Relaxed structures: ZnS

The amount of As in strained ZnS was varied, by putting it in place of one S atom in cells of 32, 16 and 8 atoms. In each cell the atoms and the lattice normal to the strained plane relaxed.

ZnS (Cmc21), under -1% of biaxial strain in the (10-10) plane, relaxed in PBE (VASP):
{"group": "Cmc2_1", "cell": {"a": 3.808, "b": 6.716, "c": 6.244}, "sites": [["S", "4a", 0, 0.3357, 0.6245], ["Zn", "4a", 0, 0.3333, 0.0005]]}

As substituting for S in ZnS (Cmc21), under -1% of biaxial strain in the (10-10) plane, 6.25% As, spin-polarized, relaxed in PBE (VASP):
32
Lattice="0 6.2429 -6.7727 0 6.246 6.7756 7.6156 6.2444 0.0014" pbc="T T T"
As 5.712 10.163 -5.698
S 0.012 7.067 -4.495
Zn 3.807 9.296 -4.41
Zn 0.012 6.254 -2.282
S 0.006 10.139 -2.311
Zn 3.796 12.498 -2.28
S 0.032 3.903 -2.234
Zn 3.822 6.239 -2.24
S 3.776 10.148 -2.232
Zn 5.712 15.588 -1.173
Zn 1.942 3.116 -1.113
S 1.906 7.014 -1.108
S 5.712 7.068 -1.129
Zn 1.866 9.361 -1.112
Zn 5.712 9.403 -1.133
S 5.712 13.229 -1.147
S 1.97 3.897 1.113
Zn 1.931 6.249 1.124
Zn 5.712 6.304 1.125
S 1.838 10.142 1.114
S 5.712 10.157 1.102
Zn 1.877 12.494 1.125
Zn 5.712 12.513 1.101
Zn 0.022 3.162 2.237
Zn 3.786 9.407 2.239
S 0.013 6.968 2.285
S 3.796 7.068 2.279
S 3.795 13.212 2.286
Zn 0.001 9.297 2.364
S 3.801 10.141 4.464
Zn 7.602 12.485 4.536
S 1.902 7.016 5.667

As substituting for S in ZnS (Cmc21), under -1% of biaxial strain in the (10-10) plane, 12.5% As, relaxed in PBE (VASP):
16
Lattice="-3.8078 -6.2444 -0.0058 3.8078 -6.2444 -0.0058 3.8078 0.0064 6.7978" pbc="T T T"
As 1.904 -8.567 1.075
Zn -1.904 -6.221 1.129
Zn 1.904 -6.182 1.11
S 1.904 -2.34 1.113
Zn -0.018 -9.379 2.3
S -0.001 -5.465 2.295
S 3.809 -5.465 2.295
Zn 0.018 -3.134 2.306
S 3.824 -8.589 4.507
Zn -0.024 -6.241 4.522
Zn 3.831 -6.241 4.522
S 3.792 -2.345 4.513
Zn 1.904 -9.32 5.649
Zn 1.904 -3.183 5.636
S 1.904 -5.525 5.659
S 5.712 -5.416 5.663

As substituting for S in ZnS (Cmc21), under -1% of biaxial strain in the (10-10) plane, 25% As, relaxed in PBE (VASP):
8
Lattice="3.8078 0 0 -1.9039 0 -3.3981 0 12.4889 -0.0001" pbc="T T T"
Zn 0 0.146 -2.259
S 0 3.887 -2.301
Zn 0 6.192 -2.263
As 0 10.224 -2.293
S 1.904 0.877 -1.102
Zn 1.904 3.179 -1.144
S 1.904 6.898 -1.105
Zn 1.904 9.187 -1.125
